Orthorhombic Al2SbPO8 from first principles

This crystal was built from Al2BiPO8 (P222; itself made from AlPS4 by substitution) by replacing Bi by Sb.

Method
PBE+D3(BJ): plane-wave DFT (VASP), gave the structure
HSE06@PBE: hybrid DFT (GPAW), at the PBE+D3(BJ) geometry
SevenNet-l3i5+D3(BJ): machine-learned potential, relaxed for itself

Computing times, on virtual CPUs of a shared server
Method | k-points | One run
PBE+D3(BJ) (VASP) | 5×6×4 | not given
r2SCAN+rVV10 (VASP) | 5×6×4 | not given
HSE06@PBE (GPAW) | 3×3×2 | 1.7 min on 4 CPUs
SevenNet-l3i5+D3(BJ) | n/a | under 1 s on 1 CPU
One run is the wall time to compute the 12-atom cell from scratch, at fixed geometry with those k-points, plus any analysis of its bands, orbitals and charges, which differs between methods.

A machine-learned potential finds that this structure, once disturbed, distorts and gains at least 173 meV per atom. The HSE06@PBE k-mesh misses a band edge, which was reached by a step of 0.08 eV along the PBE+D3(BJ) bands. The formation energy's elemental references include orthorhombic P.

Structure
The crystal is orthorhombic (P222). Its primitive cell in extended XYZ format, in Å:
12
Lattice="5.3819 0 0 0 4.8183 0 0 0 6.9278" pbc="T T T"
O 0.856 1.377 0.821
O 0.856 3.441 6.107
O 4.526 1.377 6.107
O 4.526 3.441 0.821
O 3.961 3.899 4.388
O 3.961 0.919 2.54
O 1.421 3.899 2.54
O 1.421 0.919 4.388
Al 0 0 0
Al 2.691 0 3.464
P 0 2.409 0
Sb 0 0 3.464

Properties
Band gap (eV): PBE+D3(BJ) gives 2.81, HSE06@PBE gives 4.60
Formation energy (eV/atom): PBE+D3(BJ) gives −1.937, SevenNet-l3i5+D3(BJ) gives −1.935
Volume per atom (Å³): PBE+D3(BJ) gives 14.97, SevenNet-l3i5+D3(BJ) gives 14.84
Harmonic-mean electron mass (m_e): PBE+D3(BJ) gives 0.705

In PBE+D3(BJ) the gap is indirect; the valence edge is mainly O p; the conduction edge is mainly O p and Sb s.

Stability
At 0 K, SevenNet-l3i5+D3(BJ) finds it unstable, with imaginary vibration at the zone centre (down to 49i cm⁻¹).